Relaxed structures from a DFT study of F on Si's site in RuSi (P213)

They can include metastable forms and reference structures, such as a clean host or a free molecule. Learned potentials proposed many of the starting structures, and made any amorphous part.

A periodic cell (FRu80Si79, atomic moments summing to 1 μB), relaxed in r2SCAN:
160
Lattice="4.7051 9.4102 9.4102 9.4102 -4.7051 9.4102 4.7051 9.4102 -9.4102" pbc="T T T"
Ru 6.521 8.832 -6.485
Si 5.117 7.476 -5.144
Si 7.493 9 -4.302
Si 7.468 13.697 -4.242
Ru 5.275 5.278 -4.144
Ru 5.304 9.989 -4.14
Ru 4.152 7.637 -2.93
Ru 8.849 7.621 -2.918
Ru 8.861 12.325 -2.888
Si 6.65 6.649 -2.772
Si 6.648 11.356 -2.756
Si 4.294 5.126 -1.958
Si 9.001 5.115 -1.933
Si 9.001 9.817 -1.923
Si 9.016 14.533 -1.919
Ru 6.493 4.144 -1.784
Ru 6.498 8.849 -1.783
Ru 11.198 8.855 -1.792
Ru 2.93 1.789 -0.614
Ru 7.624 6.495 -0.565
Ru 12.293 6.513 -0.581
Ru 7.621 11.199 -0.556
Si 5.1 2.781 -0.404
Si 5.131 7.474 -0.416
Si 9.833 7.465 -0.413
Si 9.83 12.178 -0.402
Si 2.838 4.344 0.366
Si 7.487 4.295 0.406
Si 12.214 4.301 0.408
Si 7.474 8.997 0.419
Si 12.175 8.983 0.407
Si 7.473 13.703 0.423
Ru 0.478 0.49 0.477
Ru 5.267 5.258 0.558
Ru 9.974 5.26 0.569
Ru 5.27 9.971 0.571
Ru 9.979 9.974 0.566
Ru 9.98 14.677 0.566
F 2.074 2.281 1.803
Ru 8.838 2.914 1.794
Ru 4.149 7.611 1.794
Ru 8.846 7.617 1.787
Ru 13.51 7.635 1.794
Ru 8.847 12.325 1.796
Ru 8.842 17.004 1.816
Ru 4.094 2.932 1.894
Si 6.653 6.642 1.936
Si 11.344 6.643 1.94
Si 6.646 11.348 1.942
Si 11.356 11.342 1.943
Si 11.35 16.055 1.941
Si 6.634 1.932 1.952
Si 13.777 5.161 2.724
Si 4.258 0.398 2.792
Si 9.007 5.112 2.77
Si 4.333 5.163 2.78
Si 8.995 9.821 2.77
Si 13.706 9.81 2.778
Si 9.002 14.535 2.769
Ru 6.487 4.135 2.91
Ru 11.204 4.136 2.915
Ru 6.493 8.839 2.926
Ru 11.188 8.85 2.926
Ru 11.205 13.546 2.919
Ru 7.618 1.792 4.149
Ru 7.625 6.485 4.139
Ru 12.338 6.489 4.135
Ru 7.617 11.193 4.143
Ru 12.328 11.193 4.147
Ru 12.337 15.892 4.143
Ru 2.95 1.842 4.188
Ru 12.318 1.782 4.155
Si 5.177 2.768 4.344
Si 9.83 2.764 4.292
Si 5.113 7.47 4.299
Si 9.828 7.461 4.291
Si 14.53 7.468 4.304
Si 9.825 12.171 4.287
Si 14.522 12.181 4.3
Si 7.473 -0.419 5.125
Si 7.484 4.291 5.123
Si 12.188 4.291 5.102
Si 7.468 8.991 5.131
Si 12.167 8.989 5.124
Si 7.466 13.7 5.123
Si 12.175 13.699 5.123
Ru 5.274 0.562 5.28
Ru 9.967 0.558 5.275
Ru 5.273 5.263 5.276
Ru 9.981 5.259 5.267
Ru 5.263 9.97 5.276
Ru 9.973 9.97 5.278
Ru 14.677 9.965 5.266
Ru 14.681 14.672 5.276
Ru 8.846 -1.793 6.497
Ru 8.85 2.91 6.496
Ru 4.135 7.612 6.489
Ru 8.861 7.605 6.49
Ru 13.548 7.622 6.501
Ru 8.856 12.337 6.478
Ru 13.548 12.319 6.498
Si 6.644 -2.763 6.638
Si 11.355 1.949 6.624
Si 6.657 6.629 6.649
Si 11.345 6.643 6.646
Si 6.655 11.342 6.63
Si 11.341 11.351 6.649
Si 6.658 1.927 6.664
Si 16.049 11.346 6.654
Si 9.006 0.397 7.482
Si 9.003 5.116 7.473
Si 13.707 5.125 7.468
Si 8.986 9.811 7.47
Si 13.696 9.827 7.476
Ru 11.204 -0.57 7.628
Ru 6.507 4.134 7.634
Ru 11.202 4.143 7.622
Ru 6.516 8.82 7.6
Ru 15.902 8.849 7.627
Ru 11.193 8.851 7.639
Ru 15.901 13.543 7.629
Ru 12.341 1.814 8.827
Ru 7.629 6.487 8.85
Ru 12.328 6.493 8.848
Ru 17.034 11.193 8.85
Ru 7.646 1.776 8.86
Ru 12.32 11.201 8.853
Si 9.832 -1.983 9.017
Si 9.84 2.759 9.005
Si 5.106 7.503 9.013
Si 9.813 7.473 8.999
Si 14.526 7.473 9.004
Si 14.53 12.174 9.005
Si 7.48 4.291 9.835
Si 12.181 4.295 9.826
Si 12.163 9.005 9.84
Si 7.42 9.037 9.859
Ru 10.018 0.548 9.997
Ru 9.98 5.262 9.981
Ru 9.957 10.003 9.996
Ru 14.677 9.973 9.98
Ru 8.855 2.903 11.208
Ru 8.847 7.619 11.19
Ru 13.545 7.622 11.201
Si 11.358 1.94 11.342
Si 11.344 6.647 11.351
Si 16.056 11.347 11.355
Si 9.002 5.113 12.176
Si 13.704 5.115 12.184
Si 13.701 9.823 12.183
Ru 11.248 -0.623 12.348
Ru 11.204 4.13 12.338
Ru 15.901 8.843 12.333
Ru 11.192 8.851 12.334
Ru 12.31 1.758 13.548
Ru 12.324 6.493 13.551
Si 9.824 7.464 13.698
Si 14.526 7.467 13.707
Si 12.178 4.292 14.539
Si 13.713 5.097 16.919

A periodic cell (FRu36Si35, charge +1), relaxed in HSE06:
72
Lattice="0 -4.7051 -9.4102 -9.4102 0 4.7051 -4.7051 9.4102 0" pbc="T T T"
Ru -5.305 2.893 -7.605
Si -2.791 -2.768 -7.465
Si -5.132 0.409 -6.673
Si -5.059 5.147 -6.696
Si -5.13 -4.329 -6.642
Ru -7.634 -0.587 -6.483
Ru -2.951 -0.576 -6.475
Ru -7.652 4.127 -6.466
Ru -6.476 -2.927 -5.322
Ru -1.796 -2.938 -5.275
Ru -11.164 1.75 -5.276
Ru -6.5 1.776 -5.272
Si -8.97 -2.003 -5.051
Si -4.313 -1.945 -5.12
Si -9.004 2.745 -5.102
Si -4.312 2.753 -5.131
Si -11.36 -0.433 -4.308
Si -6.609 -0.393 -4.341
Si -1.952 -0.425 -4.297
Si -11.398 4.337 -4.254
Si -6.654 4.297 -4.302
Ru -8.922 -4.228 -4.222
Ru -4.105 5.302 -4.155
Ru -8.815 0.531 -4.095
Ru -4.151 0.564 -4.132
Ru -8.862 5.293 -4.103
Ru -10.041 -1.79 -2.908
Ru -9.986 2.895 -2.924
Ru -5.277 2.924 -2.933
Ru -5.292 7.622 -2.91
Ru -5.329 -1.775 -2.848
Si -12.177 1.92 -2.76
Si -7.463 1.933 -2.782
Si -2.757 1.94 -2.779
Si -7.474 6.625 -2.757
F -7.288 -2.581 -2.586
Si -5.109 5.117 -1.951
Si -9.831 0.378 -1.934
Si -5.078 0.462 -1.937
Si -9.789 5.045 -1.911
Ru -2.944 -0.587 -1.797
Ru -12.318 4.076 -1.757
Ru -7.62 4.107 -1.777
Ru -2.927 4.133 -1.797
Ru -7.555 -0.65 -1.746
Ru -11.185 1.746 -0.563
Ru -6.505 1.746 -0.589
Ru -1.811 1.787 -0.597
Ru -11.168 6.523 -0.635
Ru -6.495 6.475 -0.573
Si -9.058 -1.914 -0.371
Si -9.01 2.743 -0.41
Si -4.294 2.756 -0.415
Si -8.932 7.452 -0.377
Si -4.31 7.495 -0.387
Si -11.348 4.273 0.414
Si -6.644 4.288 0.407
Si -6.613 9.01 0.396
Si -6.638 -0.389 0.482
Ru -8.838 0.546 0.567
Ru -4.141 0.55 0.571
Ru -8.842 5.25 0.561
Ru -4.126 5.276 0.557
Ru -9.977 2.903 1.777
Ru -5.279 2.916 1.754
Ru -9.98 7.575 1.755
Si -7.47 1.937 1.934
Si -7.485 6.644 1.947
Si -12.18 6.627 1.96
Si -9.804 0.392 2.798
Si -9.814 5.072 2.784
Ru -12.3 8.806 2.901

A periodic cell (FRu36Si35, net moment 1 μB), relaxed in HSE06:
72
Lattice="0 -4.7051 -9.4102 -9.4102 0 4.7051 -4.7051 9.4102 0" pbc="T T T"
Ru -5.295 2.894 -7.605
Si -2.788 -2.766 -7.458
Si -5.129 0.411 -6.671
Si -5.041 5.158 -6.693
Si -5.117 -4.322 -6.635
Ru -7.625 -0.591 -6.476
Ru -2.95 -0.574 -6.47
Ru -7.632 4.135 -6.458
Ru -6.468 -2.934 -5.327
Ru -1.782 -2.931 -5.272
Ru -11.172 1.754 -5.268
Ru -6.49 1.783 -5.273
Si -8.985 -1.998 -5.067
Si -4.311 -1.944 -5.107
Si -9.003 2.754 -5.1
Si -4.304 2.762 -5.128
Si -11.361 -0.425 -4.305
Si -6.602 -0.372 -4.339
Si -1.946 -0.425 -4.295
Si -6.646 4.303 -4.293
Ru -8.927 -4.218 -4.228
Si -11.402 4.338 -4.249
Ru -8.812 0.542 -4.108
Ru -4.151 0.559 -4.126
Ru -8.855 5.291 -4.109
Ru -4.108 5.291 -4.134
Ru -10.047 -1.783 -2.915
Ru -9.983 2.898 -2.922
Ru -5.281 2.917 -2.924
Ru -5.292 7.622 -2.911
F -7.327 -2.444 -2.777
Ru -5.343 -1.788 -2.833
Si -12.177 1.933 -2.759
Si -7.471 1.937 -2.773
Si -2.763 1.942 -2.775
Si -7.482 6.63 -2.751
Si -9.83 0.382 -1.938
Si -5.085 0.44 -1.923
Si -9.837 5.068 -1.919
Si -5.112 5.113 -1.944
Ru -7.577 -0.651 -1.752
Ru -2.944 -0.592 -1.787
Ru -12.309 4.095 -1.76
Ru -7.632 4.115 -1.773
Ru -2.928 4.133 -1.788
Ru -11.186 1.749 -0.561
Ru -6.507 1.743 -0.581
Ru -1.819 1.784 -0.597
Ru -6.494 6.475 -0.57
Ru -11.154 6.499 -0.546
Si -9.021 -1.941 -0.372
Si -9.012 2.749 -0.404
Si -4.296 2.751 -0.414
Si -8.942 7.449 -0.361
Si -4.31 7.495 -0.389
Si -11.344 4.279 0.417
Si -6.644 4.286 0.407
Si -6.61 9.01 0.402
Si -6.64 -0.419 0.464
Ru -8.833 0.547 0.57
Ru -4.134 0.552 0.579
Ru -8.827 5.252 0.583
Ru -4.127 5.277 0.562
Ru -9.98 2.905 1.782
Ru -5.274 2.917 1.756
Ru -9.959 7.596 1.796
Si -7.465 1.933 1.932
Si -12.16 6.63 1.96
Si -7.477 6.652 1.951
Si -9.806 0.389 2.798
Si -9.811 5.08 2.788
Ru -12.304 8.806 2.906

A periodic cell (FRu36Si35, charge -1), relaxed in HSE06:
72
Lattice="0 -4.7051 -9.4102 -9.4102 0 4.7051 -4.7051 9.4102 0" pbc="T T T"
Ru -5.286 2.902 -7.614
Si -2.78 -2.759 -7.46
Si -5.12 0.42 -6.676
Si -5.031 5.172 -6.705
Si -5.101 -4.306 -6.637
Ru -7.611 -0.589 -6.472
Ru -2.944 -0.567 -6.474
Ru -7.611 4.15 -6.459
Ru -6.46 -2.934 -5.339
Ru -1.761 -2.918 -5.278
Ru -11.172 1.766 -5.268
Ru -6.471 1.796 -5.28
Si -8.994 -1.985 -5.087
Si -4.306 -1.935 -5.104
Si -8.996 2.773 -5.103
Si -4.285 2.779 -5.132
Si -11.356 -0.414 -4.312
Si -1.928 -0.418 -4.305
Si -6.588 -0.345 -4.337
Si -11.401 4.343 -4.254
Si -6.633 4.316 -4.293
Ru -8.929 -4.204 -4.243
Ru -8.807 0.564 -4.123
Ru -4.141 0.564 -4.13
Ru -8.843 5.301 -4.117
Ru -4.105 5.286 -4.12
F -7.325 -2.37 -2.934
Ru -10.048 -1.77 -2.932
Ru -9.975 2.912 -2.929
Ru -5.275 2.915 -2.924
Ru -5.281 7.626 -2.926
Ru -5.335 -1.788 -2.818
Si -7.468 1.947 -2.773
Si -12.171 1.952 -2.766
Si -2.756 1.953 -2.784
Si -7.479 6.641 -2.752
Si -9.823 0.391 -1.949
Si -5.078 0.431 -1.92
Si -9.88 5.104 -1.918
Si -5.109 5.114 -1.945
Ru -7.586 -0.65 -1.793
Ru -2.932 -0.587 -1.785
Ru -12.304 4.12 -1.784
Ru -7.637 4.127 -1.777
Ru -2.924 4.138 -1.787
Ru -6.5 1.74 -0.583
Ru -11.177 1.76 -0.573
Ru -1.818 1.79 -0.61
Ru -6.481 6.481 -0.577
Ru -11.13 6.52 -0.455
Si -8.967 -1.971 -0.396
Si -9.006 2.762 -0.408
Si -4.29 2.751 -0.422
Si -4.304 7.503 -0.398
Si -8.932 7.455 -0.347
Si -6.637 -0.453 0.428
Si -11.328 4.314 0.395
Si -6.635 4.29 0.399
Si -6.601 9.02 0.399
Ru -8.822 0.553 0.56
Ru -4.124 0.56 0.578
Ru -8.799 5.263 0.602
Ru -4.121 5.284 0.559
Ru -9.975 2.914 1.775
Ru -5.265 2.924 1.75
Ru -9.931 7.622 1.827
Si -7.454 1.935 1.921
Si -12.14 6.64 1.955
Si -7.461 6.665 1.953
Si -9.802 0.391 2.786
Si -9.802 5.092 2.784
Ru -12.301 8.812 2.903

A periodic cell (FRu36Si35, charge +1), relaxed in DD-RSH-CAM:
72
Lattice="0 -4.7051 -9.4102 -9.4102 0 4.7051 -4.7051 9.4102 0" pbc="T T T"
Ru -5.295 2.888 -7.602
Si -2.791 -2.768 -7.463
Si -5.13 0.409 -6.668
Si -5.066 5.143 -6.695
Si -5.13 -4.323 -6.642
Ru -7.63 -0.583 -6.479
Ru -2.945 -0.57 -6.477
Ru -7.646 4.134 -6.465
Ru -6.482 -2.926 -5.319
Ru -1.797 -2.936 -5.269
Ru -11.166 1.752 -5.274
Ru -6.503 1.774 -5.264
Si -8.977 -1.998 -5.058
Si -4.317 -1.936 -5.113
Si -9.001 2.747 -5.104
Si -4.31 2.755 -5.136
Si -11.36 -0.437 -4.302
Si -6.606 -0.414 -4.329
Si -1.949 -0.424 -4.298
Si -11.398 4.329 -4.256
Si -6.656 4.295 -4.296
Ru -8.926 -4.23 -4.23
Ru -4.109 5.302 -4.162
Ru -8.82 0.528 -4.096
Ru -4.153 0.562 -4.135
Ru -8.868 5.291 -4.109
Ru -10.039 -1.796 -2.902
Ru -9.983 2.895 -2.923
Ru -5.274 2.92 -2.93
Ru -5.292 7.618 -2.907
Ru -5.312 -1.786 -2.834
Si -12.177 1.921 -2.759
Si -7.464 1.926 -2.778
Si -2.76 1.944 -2.782
Si -7.481 6.625 -2.759
F -7.311 -2.607 -2.618
Si -5.111 5.118 -1.952
Si -9.822 0.377 -1.929
Si -5.082 0.459 -1.938
Si -9.805 5.055 -1.91
Ru -7.54 -0.635 -1.753
Ru -2.936 -0.579 -1.8
Ru -12.314 4.084 -1.758
Ru -7.617 4.111 -1.782
Ru -2.923 4.14 -1.8
Ru -11.185 1.751 -0.558
Ru -6.507 1.751 -0.581
Ru -1.817 1.788 -0.592
Ru -11.176 6.531 -0.618
Ru -6.502 6.478 -0.572
Si -9.052 -1.909 -0.392
Si -9.009 2.749 -0.408
Si -4.293 2.758 -0.415
Si -8.936 7.454 -0.381
Si -4.313 7.495 -0.395
Si -11.341 4.279 0.415
Si -6.644 4.284 0.408
Si -6.613 9.005 0.396
Si -6.634 -0.395 0.481
Ru -8.837 0.543 0.559
Ru -4.14 0.549 0.569
Ru -8.842 5.248 0.557
Ru -4.131 5.276 0.555
Ru -9.976 2.901 1.782
Ru -5.276 2.911 1.76
Ru -9.967 7.567 1.764
Si -7.472 1.934 1.936
Si -7.485 6.643 1.949
Si -12.178 6.627 1.952
Si -9.811 0.391 2.793
Si -9.812 5.074 2.786
Ru -12.299 8.812 2.896

A periodic cell (FRu36Si35, net moment 1 μB), relaxed in DD-RSH-CAM:
72
Lattice="0 -4.7051 -9.4102 -9.4102 0 4.7051 -4.7051 9.4102 0" pbc="T T T"
Ru -5.292 2.89 -7.601
Si -2.789 -2.767 -7.457
Si -5.129 0.412 -6.671
Si -5.045 5.156 -6.693
Si -5.12 -4.319 -6.635
Ru -7.622 -0.586 -6.477
Ru -2.947 -0.57 -6.472
Ru -7.629 4.141 -6.46
Ru -6.477 -2.93 -5.325
Ru -1.785 -2.929 -5.267
Ru -11.176 1.756 -5.264
Ru -6.493 1.784 -5.268
Si -8.988 -1.995 -5.071
Si -4.316 -1.939 -5.102
Si -9.002 2.756 -5.1
Si -4.303 2.765 -5.131
Si -11.358 -0.429 -4.303
Si -6.596 -0.383 -4.332
Si -1.944 -0.425 -4.295
Si -11.4 4.335 -4.251
Si -6.646 4.301 -4.291
Ru -8.929 -4.22 -4.233
Ru -8.814 0.541 -4.111
Ru -4.154 0.559 -4.132
Ru -8.857 5.289 -4.111
Ru -4.109 5.292 -4.139
Ru -10.046 -1.794 -2.911
Ru -9.979 2.894 -2.918
Ru -5.277 2.912 -2.921
Ru -5.29 7.615 -2.908
F -7.34 -2.449 -2.789
Ru -5.333 -1.799 -2.813
Si -12.178 1.934 -2.759
Si -7.471 1.931 -2.769
Si -2.764 1.942 -2.777
Si -7.487 6.63 -2.751
Si -9.827 0.379 -1.938
Si -5.088 0.438 -1.925
Si -9.843 5.073 -1.916
Si -5.114 5.113 -1.945
Ru -7.564 -0.643 -1.755
Ru -2.938 -0.586 -1.791
Ru -12.306 4.101 -1.764
Ru -7.629 4.118 -1.776
Ru -2.924 4.138 -1.792
Ru -6.508 1.746 -0.576
Ru -11.189 1.752 -0.559
Ru -1.823 1.787 -0.596
Ru -6.499 6.478 -0.567
Ru -11.159 6.506 -0.534
Si -9.018 -1.936 -0.382
Si -9.012 2.751 -0.406
Si -4.295 2.752 -0.415
Si -8.941 7.451 -0.362
Si -4.312 7.497 -0.391
Si -11.34 4.279 0.416
Si -6.643 4.284 0.408
Si -6.61 9.008 0.402
Si -6.638 -0.421 0.466
Ru -8.837 0.545 0.563
Ru -4.137 0.549 0.576
Ru -8.829 5.247 0.579
Ru -4.129 5.276 0.557
Ru -9.977 2.901 1.787
Ru -5.27 2.914 1.76
Ru -9.951 7.59 1.803
Si -7.464 1.932 1.931
Si -12.161 6.631 1.959
Si -7.479 6.651 1.951
Si -9.81 0.388 2.795
Si -9.81 5.081 2.789
Ru -12.301 8.811 2.901

A periodic cell (FRu36Si35, charge -1), relaxed in DD-RSH-CAM:
72
Lattice="0 -4.7051 -9.4102 -9.4102 0 4.7051 -4.7051 9.4102 0" pbc="T T T"
Ru -5.282 2.897 -7.609
Si -2.782 -2.76 -7.46
Si -5.12 0.421 -6.676
Si -5.035 5.17 -6.704
Si -5.105 -4.304 -6.636
Ru -7.607 -0.581 -6.476
Ru -2.941 -0.562 -6.477
Ru -7.608 4.154 -6.463
Ru -6.47 -2.928 -5.337
Ru -1.766 -2.916 -5.272
Ru -11.176 1.768 -5.264
Ru -6.475 1.798 -5.276
Si -8.995 -1.981 -5.089
Si -4.311 -1.93 -5.1
Si -8.994 2.774 -5.103
Si -4.283 2.781 -5.135
Si -11.353 -0.416 -4.31
Si -6.583 -0.353 -4.33
Si -1.928 -0.418 -4.304
Si -11.398 4.341 -4.257
Si -6.632 4.315 -4.292
Ru -8.929 -4.206 -4.245
Ru -8.808 0.563 -4.127
Ru -4.144 0.563 -4.136
Ru -8.844 5.297 -4.121
Ru -4.107 5.287 -4.127
F -7.328 -2.379 -2.933
Ru -10.045 -1.781 -2.927
Ru -9.97 2.908 -2.926
Ru -5.272 2.91 -2.921
Ru -5.278 7.619 -2.922
Ru -5.325 -1.8 -2.798
Si -7.468 1.943 -2.771
Si -12.172 1.952 -2.766
Si -2.757 1.951 -2.785
Si -7.483 6.64 -2.752
Si -9.821 0.387 -1.948
Si -5.08 0.43 -1.922
Si -9.878 5.105 -1.918
Si -5.111 5.115 -1.946
Ru -7.574 -0.637 -1.792
Ru -2.926 -0.581 -1.79
Ru -12.3 4.125 -1.787
Ru -7.632 4.13 -1.78
Ru -2.92 4.144 -1.793
Ru -6.502 1.745 -0.577
Ru -11.18 1.764 -0.57
Ru -1.821 1.794 -0.607
Ru -6.487 6.485 -0.573
Ru -11.135 6.526 -0.453
Si -8.968 -1.963 -0.403
Si -9.006 2.763 -0.409
Si -4.289 2.752 -0.423
Si -8.93 7.457 -0.351
Si -4.305 7.505 -0.399
Si -6.637 -0.45 0.432
Si -11.326 4.313 0.396
Si -6.634 4.289 0.401
Si -6.6 9.018 0.4
Ru -8.826 0.551 0.556
Ru -4.128 0.555 0.574
Ru -8.805 5.258 0.594
Ru -4.122 5.282 0.553
Ru -9.972 2.909 1.78
Ru -5.26 2.92 1.753
Ru -9.927 7.615 1.829
Si -7.455 1.935 1.919
Si -12.144 6.641 1.954
Si -7.463 6.663 1.951
Si -9.805 0.39 2.785
Si -9.802 5.093 2.784
Ru -12.298 8.816 2.898
